Relaxed structures: CrNi7

In CrNi7, every Cr atom was replaced by Nb, Mo or Ta. Each began in the structure of CrNi7, and the atoms and the lattice relaxed within its symmetry.

CrNi7 (Fm-3m), spin-polarized, relaxed in PBEsol (GPAW):
{"group": "Fm-3m", "cell": {"a": 6.967}, "sites": [["Cr", "4a", 0, 0, 0], ["Ni", "4b", 0, 0, 0.5], ["Ni", "24d", 0, 0.25, 0.25]]}

TaNi7 (Fm-3m), held on the lattice of CrNi7, spin-polarized, relaxed in PBEsol (GPAW):
{"group": "Fm-3m", "cell": {"a": 6.967}, "sites": [["Ni", "4b", 0, 0, 0.5], ["Ni", "24d", 0, 0.25, 0.25], ["Ta", "4a", 0, 0, 0]]}
